Relaxed structures: Al2O3

In Al2O3, one Al atom in 12 (4-fold site) was replaced by Ga, Zr or Er. All runs used one cell of 30 atoms, in which the atoms and the lattice relaxed.

Ga substituting for Al (4-fold site) in Al2O3 (C2/m), 1 in 12, relaxed in LDA (VASP):
30
Lattice="-1.3632 -2.9056 5.4439 -4.5121 -1.4526 -5.4398 5.8754 -4.3583 -0.0038" pbc="T T T"
O 0.954 -4.356 -4.046
Al -3.072 -2.901 -3.714
O -1.265 -2.905 -3.086
O 2.625 -5.807 -2.369
O -3.248 -4.364 -2.372
Al -1.423 -4.368 -1.744
Al -1.429 -1.442 -1.731
O 0.404 -7.266 -1.394
O 0.404 -4.361 -1.396
Al 1.35 -5.814 -1.108
Al -4.521 -4.357 -1.106
Al 1.342 -2.904 -1.113
O -1.779 -2.908 -0.651
O -1.755 -5.808 -0.601
O 4.112 -4.359 -0.59
O 1.764 -5.819 0.599
O -4.108 -4.35 0.6
O 1.748 -2.906 0.595
Al -1.354 -5.819 1.103
Al 4.524 -4.35 1.11
Ga -1.349 -2.905 1.106
O -0.375 -4.408 1.408
O -0.372 -1.404 1.41
Al 1.415 -7.263 1.731
Al 1.437 -4.363 1.728
O 3.248 -4.36 2.365
O -2.659 -2.903 2.41
O 1.264 -5.809 3.082
Al 3.081 -5.813 3.725
O -0.962 -4.354 4.051

Zr substituting for Al (4-fold site) in Al2O3 (C2/m), 1 in 12, spin-polarized, relaxed in LDA (VASP):
30
Lattice="-1.4237 -2.9 5.6355 -4.3921 -1.4473 -5.5509 5.8239 -4.3586 -0.0861" pbc="T T T"
O 0.954 -4.354 -4.221
Al -2.959 -2.909 -3.792
O -1.162 -2.891 -3.209
O 2.587 -5.809 -2.506
O -3.169 -4.379 -2.445
Al -1.325 -4.391 -1.884
Al -1.384 -1.408 -1.771
O 0.456 -7.267 -1.393
O 0.473 -4.363 -1.413
Al 1.417 -5.819 -1.116
Al -4.363 -4.337 -1.067
Al 1.386 -2.887 -1.123
O -1.802 -2.923 -0.902
O -1.719 -5.778 -0.634
O 4.036 -4.375 -0.621
O 1.863 -5.886 0.638
O 1.805 -2.904 0.596
O -3.936 -4.256 0.702
Zr -1.761 -2.915 1.035
Al -1.372 -5.771 1.105
Al 4.448 -4.406 1.092
O -0.331 -4.39 1.39
O -0.332 -1.434 1.414
Al 1.42 -4.346 1.773
Al 1.274 -7.245 1.875
O 3.221 -4.376 2.424
O 3.041 -7.222 2.653
O 1.166 -5.772 3.17
Al 2.991 -5.812 3.884
O -0.978 -4.32 4.24
